Relaxed structures: PdTeI

In PdTeI, one Te atom in 8 was replaced by S, Se or Br. All runs used one cell of 24 atoms, in which the atoms and the lattice relaxed.

PdTeI (P42/mmc), relaxed in optPBE-vdW (VASP):
{"group": "P4_2/mmc", "cell": {"a": 8.04, "c": 5.732}, "sites": [["I", "4j", 0, 0.2613, 0.5], ["Pd", "4k", 0.2512, 0.5, 0.5], ["Te", "4m", 0.2823, 0.5, 0]]}

PdTeI (P42/mmc), relaxed in HISS (our DFT code):
{"group": "P4_2/mmc", "cell": {"a": 7.925, "c": 5.726}, "sites": [["I", "4m", 0.236, 0.5, 0], ["Pd", "4l", 0, 0.252, 0], ["Te", "4j", 0, 0.2074, 0.5]]}

S substituting for Te in PdTeI (P42/mmc), 1 in 8, relaxed in r2SCAN (our DFT code):
{"group": "Fmm2", "cell": {"a": 11.322, "b": 15.793, "c": 15.972}, "sites": [["I", "8c", 0, 0.2461, 0.8638], ["I", "8c", 0, 0.2477, 0.63], ["I", "16e", 0.2432, 0.1187, 0.5012], ["Pd", "8c", 0, 0.1191, 0.7485], ["Pd", "8c", 0, 0.1241, 0.2473], ["Pd", "8d", 0.2479, 0, 0.3751], ["Pd", "8d", 0.2483, 0, 0.626], ["S", "4a", 0, 0, 0.6588], ["Te", "4a", 0, 0, 0.1383], ["Te", "4a", 0, 0, 0.3567], ["Te", "4a", 0, 0, 0.8608], ["Te", "16e", 0.2454, 0.107, 0.2498]]}

S substituting for Te in PdTeI (P42/mmc), 1 in 8, relaxed in PBEsol (our DFT code):
{"group": "Fmm2", "cell": {"a": 11.062, "b": 15.561, "c": 15.741}, "sites": [["I", "8c", 0, 0.2463, 0.8651], ["I", "8c", 0, 0.2472, 0.6282], ["I", "16e", 0.2411, 0.1205, 0.5014], ["Pd", "8c", 0, 0.1198, 0.7486], ["Pd", "8c", 0, 0.1256, 0.2464], ["Pd", "8d", 0.2429, 0, 0.6251], ["Pd", "8d", 0.2485, 0, 0.3769], ["S", "4a", 0, 0, 0.6572], ["Te", "4a", 0, 0, 0.1358], ["Te", "4a", 0, 0, 0.3567], ["Te", "4a", 0, 0, 0.864], ["Te", "16e", 0.2478, 0.1083, 0.25]]}

S substituting for Te in PdTeI (P42/mmc), 1 in 8, relaxed in optPBE-vdW (VASP):
{"group": "Fmm2", "cell": {"a": 11.401, "b": 15.901, "c": 16.073}, "sites": [["I", "8c", 0, 0.246, 0.8652], ["I", "8c", 0, 0.2474, 0.6287], ["I", "16e", 0.242, 0.12, 0.5011], ["Pd", "8c", 0, 0.1191, 0.7488], ["Pd", "8c", 0, 0.1246, 0.2471], ["Pd", "8d", 0.2464, 0, 0.6256], ["Pd", "8d", 0.2482, 0, 0.3754], ["S", "4a", 0, 0, 0.6573], ["Te", "4a", 0, 0, 0.1366], ["Te", "4a", 0, 0, 0.3578], ["Te", "4a", 0, 0, 0.8633], ["Te", "16e", 0.2469, 0.1085, 0.2497]]}

S substituting for Te in PdTeI (P42/mmc), 1 in 8, relaxed in HISS (our DFT code) (doubtful: the cells may differ in a second way, such as a distortion that only some of them made, so their differences needn't come from the stated change):
{"group": "Fmm2", "cell": {"a": 11.519, "b": 15.656, "c": 15.79}, "sites": [["I", "8c", 0, 0.2482, 0.8647], ["I", "8c", 0, 0.2496, 0.63], ["I", "16e", 0.2451, 0.1187, 0.5005], ["Pd", "8c", 0, 0.122, 0.7491], ["Pd", "8c", 0, 0.1241, 0.2484], ["Pd", "8d", 0.2453, 0, 0.375], ["Pd", "8d", 0.2454, 0, 0.1243], ["S", "4a", 0, 0, 0.6651], ["Te", "4a", 0, 0, 0.1413], ["Te", "4a", 0, 0, 0.3572], ["Te", "4a", 0, 0, 0.8551], ["Te", "16e", 0.2336, 0.1056, 0.2492]]}

S substituting for Te in PdTeI (P42/mmc), 1 in 8, relaxed in HSE06 (our DFT code) (doubtful: the cells may differ in a second way, such as a distortion that only some of them made, so their differences needn't come from the stated change):
{"group": "Fmm2", "cell": {"a": 11.486, "b": 15.761, "c": 15.908}, "sites": [["I", "8c", 0, 0.2481, 0.8635], ["I", "8c", 0, 0.2494, 0.631], ["I", "16e", 0.2454, 0.1176, 0.5006], ["Pd", "8c", 0, 0.122, 0.749], ["Pd", "8c", 0, 0.1242, 0.2482], ["Pd", "8d", 0.246, 0, 0.1244], ["Pd", "8d", 0.2461, 0, 0.3751], ["S", "4a", 0, 0, 0.6655], ["Te", "4a", 0, 0, 0.1417], ["Te", "4a", 0, 0, 0.3562], ["Te", "4a", 0, 0, 0.8547], ["Te", "16e", 0.2364, 0.105, 0.2493]]}

Se substituting for Te in PdTeI (P42/mmc), 1 in 8, relaxed in r2SCAN (our DFT code):
{"group": "Fmm2", "cell": {"a": 11.337, "b": 15.868, "c": 15.968}, "sites": [["I", "8c", 0, 0.2476, 0.8655], ["I", "8c", 0, 0.2487, 0.6309], ["I", "16e", 0.2455, 0.1184, 0.5008], ["Pd", "8c", 0, 0.1217, 0.7493], ["Pd", "8c", 0, 0.1237, 0.2484], ["Pd", "8d", 0.2485, 0, 0.3748], ["Pd", "8d", 0.2489, 0, 0.6259], ["Se", "4a", 0, 0, 0.6519], ["Te", "4a", 0, 0, 0.1394], ["Te", "4a", 0, 0, 0.3576], ["Te", "4a", 0, 0, 0.859], ["Te", "16e", 0.2455, 0.107, 0.2498]]}

Se substituting for Te in PdTeI (P42/mmc), 1 in 8, relaxed in PBEsol (our DFT code):
{"group": "Fmm2", "cell": {"a": 11.086, "b": 15.641, "c": 15.737}, "sites": [["I", "8c", 0, 0.248, 0.8671], ["I", "8c", 0, 0.2483, 0.6292], ["I", "16e", 0.2441, 0.1201, 0.5009], ["Pd", "8c", 0, 0.1226, 0.7497], ["Pd", "8c", 0, 0.1254, 0.2478], ["Pd", "8d", 0.2457, 0, 0.6247], ["Pd", "8d", 0.2489, 0, 0.3762], ["Se", "4a", 0, 0, 0.6507], ["Te", "4a", 0, 0, 0.1377], ["Te", "4a", 0, 0, 0.3575], ["Te", "4a", 0, 0, 0.8619], ["Te", "16e", 0.2484, 0.1084, 0.2498]]}

Se substituting for Te in PdTeI (P42/mmc), 1 in 8, relaxed in optPBE-vdW (VASP):
{"group": "Fmm2", "cell": {"a": 11.418, "b": 15.981, "c": 16.069}, "sites": [["I", "8c", 0, 0.2477, 0.8671], ["I", "8c", 0, 0.2485, 0.6296], ["I", "16e", 0.2447, 0.1197, 0.5007], ["Pd", "8c", 0, 0.1218, 0.7496], ["Pd", "8c", 0, 0.1243, 0.2483], ["Pd", "8d", 0.2475, 0, 0.6255], ["Pd", "8d", 0.2488, 0, 0.375], ["Se", "4a", 0, 0, 0.6502], ["Te", "4a", 0, 0, 0.1381], ["Te", "4a", 0, 0, 0.3585], ["Te", "4a", 0, 0, 0.8614], ["Te", "16e", 0.2476, 0.1086, 0.2497]]}

Se substituting for Te in PdTeI (P42/mmc), 1 in 8, relaxed in HISS (our DFT code) (doubtful: the cells may differ in a second way, such as a distortion that only some of them made, so their differences needn't come from the stated change):
{"group": "Fmm2", "cell": {"a": 11.546, "b": 15.719, "c": 15.774}, "sites": [["I", "8c", 0, 0.249, 0.1306], ["I", "8c", 0, 0.2499, 0.8661], ["I", "16e", 0.2466, 0.1184, 0.5005], ["Pd", "8c", 0, 0.1237, 0.2491], ["Pd", "8c", 0, 0.1252, 0.7493], ["Pd", "8d", 0.2454, 0, 0.3753], ["Pd", "8d", 0.2457, 0, 0.1246], ["Se", "4a", 0, 0, 0.6582], ["Te", "4a", 0, 0, 0.1416], ["Te", "4a", 0, 0, 0.3577], ["Te", "4a", 0, 0, 0.8524], ["Te", "16e", 0.2331, 0.1052, 0.2496]]}

Se substituting for Te in PdTeI (P42/mmc), 1 in 8, relaxed in HSE06 (our DFT code) (doubtful: the cells may differ in a second way, such as a distortion that only some of them made, so their differences needn't come from the stated change):
{"group": "Fmm2", "cell": {"a": 11.506, "b": 15.847, "c": 15.91}, "sites": [["I", "8c", 0, 0.2491, 0.132], ["I", "8c", 0, 0.2496, 0.8648], ["I", "16e", 0.2468, 0.1172, 0.5004], ["Pd", "8c", 0, 0.1234, 0.2492], ["Pd", "8c", 0, 0.1249, 0.7493], ["Pd", "8d", 0.246, 0, 0.3751], ["Pd", "8d", 0.2464, 0, 0.1247], ["Se", "4a", 0, 0, 0.6584], ["Te", "4a", 0, 0, 0.1422], ["Te", "4a", 0, 0, 0.3571], ["Te", "4a", 0, 0, 0.8519], ["Te", "16e", 0.2355, 0.1046, 0.2496]]}

Br substituting for Te in PdTeI (P42/mmc), 1 in 8, relaxed in r2SCAN (our DFT code):
{"group": "Fmm2", "cell": {"a": 11.388, "b": 15.887, "c": 15.965}, "sites": [["Br", "4a", 0, 0, 0.6309], ["I", "8c", 0, 0.2486, 0.8671], ["I", "8c", 0, 0.2497, 0.6323], ["I", "16e", 0.2438, 0.1189, 0.0011], ["Pd", "8c", 0, 0.1226, 0.7486], ["Pd", "8c", 0, 0.1241, 0.2508], ["Pd", "8d", 0.2411, 0, 0.1249], ["Pd", "8d", 0.2494, 0, 0.3765], ["Te", "4a", 0, 0, 0.1443], ["Te", "4a", 0, 0, 0.3605], ["Te", "4a", 0, 0, 0.8583], ["Te", "16e", 0.2498, 0.1053, 0.2504]]}

Br substituting for Te in PdTeI (P42/mmc), 1 in 8, relaxed in PBEsol (our DFT code):
{"group": "Fmm2", "cell": {"a": 11.132, "b": 15.674, "c": 15.722}, "sites": [["Br", "4a", 0, 0, 0.6297], ["I", "8c", 0, 0.2493, 0.8689], ["I", "8c", 0, 0.2498, 0.1299], ["I", "16e", 0.2431, 0.1206, 0.0015], ["Pd", "8c", 0, 0.1247, 0.7478], ["Pd", "8c", 0, 0.1257, 0.2502], ["Pd", "8d", 0.2445, 0, 0.1241], ["Pd", "8d", 0.2492, 0, 0.3786], ["Te", "4a", 0, 0, 0.1426], ["Te", "4a", 0, 0, 0.3606], ["Te", "4a", 0, 0, 0.8581], ["Te", "16e", 0.2489, 0.1064, 0.751]]}

Br substituting for Te in PdTeI (P42/mmc), 1 in 8, relaxed in optPBE-vdW (VASP):
{"group": "Fmm2", "cell": {"a": 11.466, "b": 16.027, "c": 16.042}, "sites": [["Br", "4a", 0, 0, 0.6271], ["I", "8c", 0, 0.2498, 0.1306], ["I", "8c", 0, 0.2499, 0.8693], ["I", "16e", 0.2431, 0.1202, 0.0012], ["Pd", "8c", 0, 0.1237, 0.7484], ["Pd", "8c", 0, 0.1245, 0.2508], ["Pd", "8d", 0.2427, 0, 0.1249], ["Pd", "8d", 0.2495, 0, 0.3772], ["Te", "4a", 0, 0, 0.143], ["Te", "4a", 0, 0, 0.3616], ["Te", "4a", 0, 0, 0.8585], ["Te", "16e", 0.2486, 0.1067, 0.7507]]}

Br substituting for Te in PdTeI (P42/mmc), 1 in 8, relaxed in HISS (our DFT code) (doubtful: the cells may differ in a second way, such as a distortion that only some of them made, so their differences needn't come from the stated change):
{"group": "Fmm2", "cell": {"a": 11.906, "b": 15.573, "c": 15.748}, "sites": [["Br", "4a", 0, 0, 0.6455], ["I", "8c", 0, 0.2402, 0.8656], ["I", "8c", 0, 0.2485, 0.6324], ["I", "16e", 0.2451, 0.1194, 0.9993], ["Pd", "8c", 0, 0.1217, 0.7487], ["Pd", "8c", 0, 0.126, 0.2534], ["Pd", "8d", 0.2304, 0, 0.1223], ["Pd", "8d", 0.2498, 0, 0.3738], ["Te", "4a", 0, 0, 0.1496], ["Te", "4a", 0, 0, 0.3621], ["Te", "4a", 0, 0, 0.8588], ["Te", "16e", 0.2294, 0.1056, 0.2486]]}

Br substituting for Te in PdTeI (P42/mmc), 1 in 8, relaxed in HSE06 (our DFT code) (doubtful: the cells may differ in a second way, such as a distortion that only some of them made, so their differences needn't come from the stated change):
{"group": "Fmm2", "cell": {"a": 11.824, "b": 15.726, "c": 15.873}, "sites": [["Br", "4a", 0, 0, 0.646], ["I", "8c", 0, 0.24, 0.8638], ["I", "8c", 0, 0.2477, 0.6341], ["I", "16e", 0.2474, 0.1182, 0.9996], ["Pd", "8c", 0, 0.1208, 0.7489], ["Pd", "8c", 0, 0.1231, 0.2526], ["Pd", "8d", 0.2314, 0, 0.1227], ["Pd", "8d", 0.2476, 0, 0.3741], ["Te", "4a", 0, 0, 0.1451], ["Te", "4a", 0, 0, 0.3633], ["Te", "4a", 0, 0, 0.8594], ["Te", "16e", 0.2286, 0.1047, 0.2488]]}
